Relaxed structures: CoAl

In CoAl, every Co atom was replaced by Ni, Rh or Pt. Each began in the structure of CoAl, and the atoms and the lattice relaxed within its symmetry.

RhAl (R-3m), relaxed in PBEsol (VASP):
{"group": "R-3m", "cell": {"a": 2.844, "c": 11.824}, "sites": [["Al", "3b", 0, 0, 0.5], ["Rh", "3a", 0, 0, 0]]}

RhAl (R-3m), held on the lattice of CoAl, relaxed in PBEsol (VASP):
{"group": "R-3m", "cell": {"a": 2.682, "c": 11.512}, "sites": [["Al", "3b", 0, 0, 0.5], ["Rh", "3a", 0, 0, 0]]}
